Relaxed structures: Mg2Zn2S3Se

In Mg2Zn2S3Se, every Zn atom was replaced by Cu, Cd or Hg. Each began in the structure of Mg2Zn2S3Se, and the atoms and the lattice relaxed within its symmetry.

Mg2Zn2S3Se (P3m1), relaxed in PBEsol (ABINIT):
{"group": "P3m1", "cell": {"a": 3.939, "c": 12.901}, "sites": [["Mg", "1a", 0, 0, 0.503], ["Mg", "1b", "1/3", "2/3", 0.7578], ["S", "1a", 0, 0, 0.8225], ["S", "1b", "1/3", "2/3", 0.5681], ["S", "1c", "2/3", "1/3", 0.0563], ["Se", "1a", 0, 0, 0.3033], ["Zn", "1a", 0, 0, 0.0028], ["Zn", "1c", "2/3", "1/3", 0.2362]]}

Mg2Cd2S3Se (P3m1), relaxed in PBEsol (ABINIT):
{"group": "P3m1", "cell": {"a": 4.116, "c": 13.351}, "sites": [["Cd", "1a", 0, 0, 0.993], ["Cd", "1c", "2/3", "1/3", 0.2446], ["Mg", "1a", 0, 0, 0.5149], ["Mg", "1b", "1/3", "2/3", 0.75], ["S", "1a", 0, 0, 0.8031], ["S", "1b", "1/3", "2/3", 0.5668], ["S", "1c", "2/3", "1/3", 0.0559], ["Se", "1a", 0, 0, 0.3217]]}

Mg2Cd2S3Se (P3m1), held on the lattice of Mg2Zn2S3Se, relaxed in PBEsol (ABINIT):
{"group": "P3m1", "cell": {"a": 3.939, "c": 12.9}, "sites": [["Cd", "1a", 0, 0, 0.9902], ["Cd", "1c", "2/3", "1/3", 0.2438], ["Mg", "1a", 0, 0, 0.5169], ["Mg", "1b", "1/3", "2/3", 0.7492], ["S", "1a", 0, 0, 0.8009], ["S", "1b", "1/3", "2/3", 0.5668], ["S", "1c", "2/3", "1/3", 0.0561], ["Se", "1a", 0, 0, 0.3261]]}
